Relaxed structures: TiS3

In TiS3, one Ti atom in 8 was replaced by Al or Ir. All runs used one cell of 32 atoms, in which the atoms and the lattice relaxed.

Al substituting for Ti in TiS3 (P21/m), 1 in 8, spin-polarized, relaxed in r2SCAN+D3(BJ):
32
Lattice="-5.0213 6.8849 -0.0522 -4.923 -6.8125 -0.0296 3.8767 -0.0433 8.8228" pbc="T T T"
S -8.136 0.471 1.226
S -5.35 -2.122 1.299
S -3.229 0.785 1.499
S -5.252 1.036 1.479
S -3.311 4.133 1.47
S -5.334 4.386 1.495
S -4.969 -5.726 1.666
S -3.489 -2.802 1.665
Ti -4.29 -0.8 2.987
Ti -4.286 2.591 3.031
Ti -4.277 5.984 2.97
Al -4.236 -4.256 3.434
S -1.745 -4.31 3.941
S -1.782 -0.851 3.903
S -6.758 -0.812 3.91
S -1.821 2.607 3.923
S -4.293 -2.469 4.844
S -4.276 0.882 4.781
S -4.319 4.306 4.773
S 0.717 0.772 4.879
Ti -1.785 -2.555 5.685
Ti -6.777 0.894 5.693
Ti -1.807 0.862 5.678
Ti -1.845 4.296 5.721
S -2.781 -4.282 7.217
S -0.751 -4.227 7.192
S -2.81 -0.876 7.167
S -5.756 -0.789 7.174
S -0.784 -0.812 7.16
S -2.84 2.534 7.202
S -0.81 2.595 7.177
S 2.158 -0.913 7.286

Al substituting for Ti in TiS3 (P21/m), 1 in 8, spin-polarized, relaxed in rVV10:
32
Lattice="-5.1031 6.9869 -0.0822 -4.9732 -6.8917 -0.0677 3.9877 -0.0467 8.9322" pbc="T T T"
S -8.21 0.494 1.167
S -5.36 -2.135 1.266
S -5.281 1.068 1.445
S -3.222 0.813 1.474
S -3.313 4.193 1.454
S -5.369 4.458 1.459
S -4.986 -5.77 1.647
S -3.461 -2.811 1.634
Ti -4.304 -0.795 2.973
Ti -4.312 2.637 3.029
Ti -4.314 6.075 2.961
Al -4.204 -4.3 3.418
S -1.773 -0.856 3.929
S -6.816 -0.804 3.903
S -1.716 -4.362 3.972
S -1.838 2.646 3.956
S -4.321 -2.497 4.847
S -4.308 0.899 4.797
S -4.362 4.377 4.79
S 0.751 0.786 4.925
Ti -1.783 -2.582 5.734
Ti -1.813 0.884 5.727
Ti -1.747 -6.066 5.797
Ti -1.862 4.356 5.773
S -2.835 -0.897 7.228
S -5.819 -0.771 7.217
S -0.779 -0.804 7.23
S -0.814 2.648 7.249
S -2.8 -4.349 7.279
S -0.74 -4.265 7.267
S -2.874 2.558 7.271
S 2.195 -0.951 7.383

Al substituting for Ti in TiS3 (P21/m), 1 in 8, spin-polarized, relaxed in HSE06+D3(BJ):
32
Lattice="-4.9321 6.7858 -0.0533 -4.8101 -6.6961 -0.047 3.816 -0.0396 8.6361" pbc="T T T"
S -7.939 0.516 1.168
S -5.248 -2.109 1.253
S -3.128 0.799 1.429
S -5.15 1.014 1.4
S -3.228 4.095 1.397
S -5.245 4.327 1.424
S -4.877 -5.612 1.572
S -3.361 -2.72 1.56
Ti -4.182 -0.778 2.892
Ti -4.197 2.563 2.927
Ti -4.195 5.912 2.878
Al -4.127 -4.177 3.295
S -1.684 -4.239 3.839
S -6.609 -0.78 3.805
S -1.734 -0.826 3.804
S -1.797 2.582 3.831
S -4.192 -2.422 4.729
S -4.183 0.879 4.676
S -4.234 4.25 4.67
S 0.705 0.761 4.782
Ti -1.739 -2.509 5.574
Ti -6.635 0.896 5.58
Ti -1.763 0.859 5.574
Ti -1.812 4.236 5.622
S -0.697 -4.157 7.049
S -2.769 -0.856 7.025
S -5.621 -0.765 7.042
S -0.751 -0.799 7.038
S -0.765 2.558 7.04
S -2.718 -4.207 7.097
S -2.786 2.499 7.096
S 2.098 -0.902 7.167

Ir substituting for Ti in TiS3 (P21/m), 1 in 8, spin-polarized, relaxed in r2SCAN+D3(BJ):
32
Lattice="-4.9151 6.9049 -0.1015 -4.9151 -6.9049 -0.1015 3.932 0 8.9873" pbc="T T T"
S -5.222 -2.059 1.165
S -0.306 0.332 1.267
S -3.168 0.855 1.46
S -5.205 1.001 1.542
S -5.205 4.178 1.542
S -3.168 4.324 1.46
S -3.44 -5.85 1.745
S -3.44 -2.781 1.745
Ti -4.216 -0.798 2.951
Ti -4.087 2.589 2.995
Ti -4.216 5.977 2.951
Ir -3.933 -4.316 3.484
S -6.644 -0.838 3.87
S -1.519 2.589 3.901
S -1.729 -0.889 3.972
S -1.676 -4.316 4.096
S -4.147 0.894 4.77
S -4.147 4.285 4.77
S -4.154 -2.489 4.886
S 0.761 0.763 4.987
Ti -6.627 0.829 5.716
Ti -1.712 0.869 5.719
Ti -1.712 4.309 5.719
Ti -1.711 -2.555 5.817
S -5.591 -0.914 7.091
S -0.676 -0.812 7.192
S -2.762 2.589 7.157
S -2.76 -4.316 7.262
S -0.733 -4.316 7.333
S -2.702 -0.817 7.312
S -0.738 2.589 7.258
S 2.213 -0.909 7.414

Ir substituting for Ti in TiS3 (P21/m), 1 in 8, spin-polarized, relaxed in rVV10:
32
Lattice="-4.9699 6.9998 -0.2169 -4.9699 -6.9998 -0.2169 4.183 0 9.1753" pbc="T T T"
S -5.104 -2.071 1.037
S -0.134 0.321 1.254
S -3.023 0.876 1.411
S -5.096 1.018 1.426
S -8.274 1.057 1.438
S -5.096 4.232 1.426
S -3.023 4.374 1.411
S -3.304 -2.807 1.655
Ti -4.123 -0.809 2.879
Ti -4.004 2.625 2.935
Ti -4.123 6.058 2.879
Ir -3.851 -4.375 3.405
S -6.607 -0.851 3.759
S -1.432 2.625 3.914
S -1.637 -0.898 3.976
S -1.579 -4.375 4.106
S -4.102 0.904 4.727
S -4.102 4.346 4.727
S -4.111 -2.524 4.837
S 0.859 0.774 5.054
Ti -1.663 0.882 5.75
Ti -1.663 4.367 5.75
Ti -1.663 -6.16 5.849
Ti -1.663 -2.59 5.849
S -5.596 -0.93 7.023
S -0.626 -0.82 7.24
S -2.768 2.625 7.176
S -2.769 -4.375 7.273
S -0.716 2.625 7.333
S -0.714 -4.375 7.416
S -2.686 -0.833 7.367
S 2.284 -0.916 7.584

Ir substituting for Ti in TiS3 (P21/m), 1 in 8, spin-polarized, relaxed in HSE06+D3(BJ):
32
Lattice="-4.8164 6.8114 -0.1264 -4.8164 -6.8114 -0.1264 3.9025 0 8.805" pbc="T T T"
S -5.1 -2.041 1.087
S -0.284 0.338 1.214
S -3.056 0.85 1.367
S -5.086 0.982 1.449
S -5.086 4.127 1.449
S -3.056 4.259 1.367
S -3.314 -5.771 1.639
S -3.314 -2.743 1.639
Ti -4.097 -0.788 2.839
Ti -4.097 5.897 2.839
Ti -3.978 2.554 2.881
Ir -3.823 -4.257 3.368
S -6.489 -0.825 3.737
S -1.47 2.554 3.793
S -1.673 -0.878 3.864
S -1.59 -4.257 3.995
S -4.044 0.878 4.649
S -4.044 4.23 4.649
S -4.046 -2.448 4.756
S 0.77 0.745 4.882
Ti -6.471 0.815 5.572
Ti -1.667 0.86 5.599
Ti -1.667 4.249 5.599
Ti -1.654 -2.517 5.698
S -5.44 -0.912 6.912
S -0.624 -0.791 7.038
S -2.715 2.554 7.02
S -2.714 -4.257 7.104
S -0.699 2.554 7.118
S -0.697 -4.257 7.208
S -2.639 -0.802 7.187
S 2.177 -0.901 7.314
